Relaxed structures: In4Te2SeS

In In4Te2SeS, every In atom was replaced by Al or Ga. Each began in the structure of In4Te2SeS, and the atoms and the lattice relaxed within its symmetry.

In4Te2SeS (P3m1), relaxed in PBE+D3(BJ) (GPAW):
{"group": "P3m1", "cell": {"a": 4.136, "c": 16.708}, "sites": [["In", "1a", 0, 0, 0.4211], ["In", "1a", 0, 0, 0.5886], ["In", "1b", "1/3", "2/3", 0.0807], ["In", "1b", "1/3", "2/3", 0.9152], ["S", "1b", "1/3", "2/3", 0.6501], ["Se", "1b", "1/3", "2/3", 0.3479], ["Te", "1c", "2/3", "1/3", 0.1699], ["Te", "1c", "2/3", "1/3", 0.8264]]}

In4Te2SeS (P3m1), relaxed in optB86b-vdW (VASP):
{"group": "P3m1", "cell": {"a": 4.164, "c": 16.933}, "sites": [["In", "1a", 0, 0, 0.4219], ["In", "1a", 0, 0, 0.5881], ["In", "1b", "1/3", "2/3", 0.08], ["In", "1b", "1/3", "2/3", 0.9155], ["S", "1b", "1/3", "2/3", 0.649], ["Se", "1b", "1/3", "2/3", 0.3494], ["Te", "1c", "2/3", "1/3", 0.1685], ["Te", "1c", "2/3", "1/3", 0.8275]]}

In4Te2SeS (P3m1), relaxed in r2SCAN+D3(BJ) (VASP):
{"group": "P3m1", "cell": {"a": 4.137, "c": 17.131}, "sites": [["In", "1a", 0, 0, 0.4233], ["In", "1a", 0, 0, 0.5866], ["In", "1b", "1/3", "2/3", 0.0786], ["In", "1b", "1/3", "2/3", 0.9169], ["S", "1b", "1/3", "2/3", 0.6456], ["Se", "1b", "1/3", "2/3", 0.3532], ["Te", "1c", "2/3", "1/3", 0.1646], ["Te", "1c", "2/3", "1/3", 0.8311]]}

In4Te2SeS (P3m1), relaxed in LDA (SIESTA):
{"group": "P3m1", "cell": {"a": 4.123, "c": 16.495}, "sites": [["In", "1a", 0, 0, 0.4223], ["In", "1a", 0, 0, 0.5898], ["In", "1b", "1/3", "2/3", 0.0797], ["In", "1b", "1/3", "2/3", 0.9138], ["S", "1b", "1/3", "2/3", 0.6525], ["Se", "1b", "1/3", "2/3", 0.3482], ["Te", "1c", "2/3", "1/3", 0.1692], ["Te", "1c", "2/3", "1/3", 0.8246]]}

Al4Te2SeS (P3m1), relaxed in r2SCAN+D3(BJ) (VASP):
{"group": "P3m1", "cell": {"a": 3.867, "c": 16.721}, "sites": [["Al", "1a", 0, 0, 0.4285], ["Al", "1a", 0, 0, 0.582], ["Al", "1b", "1/3", "2/3", 0.074], ["Al", "1b", "1/3", "2/3", 0.9212], ["S", "1b", "1/3", "2/3", 0.6351], ["Se", "1b", "1/3", "2/3", 0.364], ["Te", "1c", "2/3", "1/3", 0.1555], ["Te", "1c", "2/3", "1/3", 0.8396]]}

Ga4Te2SeS (P3m1), relaxed in PBE+D3(BJ) (GPAW) (doubtful):
{"group": "P3m1", "cell": {"a": 3.903, "c": 15.984}, "sites": [["Ga", "1a", 0, 0, 0.4276], ["Ga", "1a", 0, 0, 0.5817], ["Ga", "1b", "1/3", "2/3", 0.0743], ["Ga", "1b", "1/3", "2/3", 0.9218], ["S", "1b", "1/3", "2/3", 0.6408], ["Se", "1b", "1/3", "2/3", 0.3574], ["Te", "1c", "2/3", "1/3", 0.1596], ["Te", "1c", "2/3", "1/3", 0.8368]]}

Ga4Te2SeS (P3m1), relaxed in optB86b-vdW (VASP):
{"group": "P3m1", "cell": {"a": 3.912, "c": 16.125}, "sites": [["Ga", "1a", 0, 0, 0.4284], ["Ga", "1a", 0, 0, 0.5809], ["Ga", "1b", "1/3", "2/3", 0.0735], ["Ga", "1b", "1/3", "2/3", 0.9226], ["S", "1b", "1/3", "2/3", 0.6393], ["Se", "1b", "1/3", "2/3", 0.359], ["Te", "1c", "2/3", "1/3", 0.1582], ["Te", "1c", "2/3", "1/3", 0.8381]]}

Ga4Te2SeS (P3m1), relaxed in r2SCAN+D3(BJ) (VASP):
{"group": "P3m1", "cell": {"a": 3.882, "c": 16.272}, "sites": [["Ga", "1a", 0, 0, 0.4305], ["Ga", "1a", 0, 0, 0.5804], ["Ga", "1b", "1/3", "2/3", 0.0714], ["Ga", "1b", "1/3", "2/3", 0.923], ["S", "1b", "1/3", "2/3", 0.6371], ["Se", "1b", "1/3", "2/3", 0.3631], ["Te", "1c", "2/3", "1/3", 0.154], ["Te", "1c", "2/3", "1/3", 0.8407]]}

Ga4Te2SeS (P3m1), relaxed in LDA (SIESTA):
{"group": "P3m1", "cell": {"a": 3.88, "c": 15.792}, "sites": [["Ga", "1a", 0, 0, 0.429], ["Ga", "1a", 0, 0, 0.5827], ["Ga", "1b", "1/3", "2/3", 0.073], ["Ga", "1b", "1/3", "2/3", 0.9208], ["S", "1b", "1/3", "2/3", 0.6423], ["Se", "1b", "1/3", "2/3", 0.3583], ["Te", "1c", "2/3", "1/3", 0.1586], ["Te", "1c", "2/3", "1/3", 0.8354]]}
